Computed properties of Pb2Bi2S3Po2 (P-3m1)

The starting structure is a calculated one, made by putting other elements into a structure from the Materials Project or the Crystallography Open Database, with its cell estimated from like compounds, by learned potentials and a fit to DFT's volumes.

The geometry is from r2SCAN+rVV10 (our DFT code, 600 eV cutoff) under symmetry constraints. Single-point runs followed with the hybrid HSE06 (our DFT code). Values from rVV10 (our DFT code) follow a separate relaxation.

Computing times, on virtual CPUs of a shared AMD EPYC server
Method | k-points | One run
r2SCAN+rVV10 (our DFT code) | 9×9×2 | 45 s on 2 CPUs
r2SCAN+rVV10 (VASP) | 9×9×2 | not given
rVV10 (our DFT code) | 9×9×2 | 77 s on 1 CPU
mBEEF (VASP) | 9×9×2 | not given
r2SCAN+rVV10 (our DFT code, second run) | 9×9×2 | 44 s on 1 CPU
HISS (our DFT code) | 5×5×1 | 70 s on 2 CPUs
HSE06 (our DFT code) | 9×9×2 | 53 s on 12 CPUs
One run is the wall time to compute the 9-atom cell from scratch, at fixed geometry with those k-points, plus any analysis of its bands, orbitals and charges, which differs between methods.

Spin-orbit coupling is left out of the properties listed below, though the crystal holds Bi and Pb. The formation energy's elemental references include the S8 molecule. Spin-orbit coupling splits the 6p bands of Po by 2 eV or more, so the gaps, masses and densities of states of a method without it are rough.

The crystal is trigonal (P-3m1). Its primitive cell in POSCAR format:
Pb2Bi2S3Po2
1.0
4.2727 0 0
-2.1363 3.7003 0
0 0 17.0418
S Pb Bi Po
3 2 2 2
Direct
0 0 0
0.3333 0.6667 0.8034
0.6667 0.3333 0.1966
0.3333 0.6667 0.0987
0.6667 0.3333 0.9013
0 0 0.2981
0 0 0.7019
0.3333 0.6667 0.4082
0.6667 0.3333 0.5918

Pb has 6 S at 2.98 to 2.99 Å.

Property | r2SCAN+rVV10 | HSE06 | rVV10
Band gap (eV) | 0.45 | 0.62 | 0.24
Formation energy (eV/atom) | −0.483 | n/a | −0.452
Volume per atom (Å³) | 29.94 | n/a | 31.11
Harmonic-mean electron mass (m_e) | 0.089 | 0.093 | n/a
Harmonic-mean hole mass (m_e) | 0.13 | 0.14 | n/a

In r2SCAN+rVV10 the gap is direct; the valence edge is mainly S p and Po p; the conduction edge is mainly Bi p and Pb p.